Relaxed structures: CuInO2

In CuInO2, every In atom was replaced by Al or Sc. Each began in the structure of CuInO2, and the atoms and the lattice relaxed within its symmetry.

CuInO2 (P4mm), unstable to distortion according to a learned potential, relaxed in PBE (GPAW):
{"group": "P4mm", "cell": {"a": 4.012, "c": 3.319}, "sites": [["Cu", "1b", 0.5, 0.5, 0.866], ["In", "1a", 0, 0, 0.2457], ["O", "2c", 0, 0.5, 0.9441]]}

CuInO2 (P4mm), unstable to distortion according to a learned potential, relaxed in LDA (Quantum ESPRESSO):
{"group": "P4mm", "cell": {"a": 3.876, "c": 3.024}, "sites": [["Cu", "1b", 0.5, 0.5, 0.8603], ["In", "1a", 0, 0, 0.325], ["O", "2c", 0, 0.5, 0.9073]]}

CuInO2 (P4mm), unstable to distortion according to a learned potential, relaxed in SCAN (VASP):
{"group": "P4mm", "cell": {"a": 3.946, "c": 3.156}, "sites": [["Cu", "1b", 0.5, 0.5, 0.8682], ["In", "1a", 0, 0, 0.2757], ["O", "2c", 0, 0.5, 0.928]]}

CuAlO2 (P4mm), unstable to distortion according to a learned potential, relaxed in LDA (Quantum ESPRESSO):
{"group": "P4mm", "cell": {"a": 3.574, "c": 3.148}, "sites": [["Al", "1a", 0, 0, 0.1287], ["Cu", "1b", 0.5, 0.5, 0.669], ["O", "2c", 0, 0.5, 0.1012]]}

CuScO2 (P4/mmm), unstable to distortion according to a learned potential, relaxed in LDA (Quantum ESPRESSO):
{"group": "P4/mmm", "cell": {"a": 3.774, "c": 2.774}, "sites": [["Cu", "1d", 0.5, 0.5, 0.5], ["O", "2e", 0, 0.5, 0.5], ["Sc", "1a", 0, 0, 0]]}

CuScO2 (P4/mmm), unstable to distortion according to a learned potential, relaxed in SCAN (VASP):
{"group": "P4/mmm", "cell": {"a": 3.831, "c": 2.832}, "sites": [["Cu", "1d", 0.5, 0.5, 0.5], ["O", "2e", 0, 0.5, 0.5], ["Sc", "1a", 0, 0, 0]]}
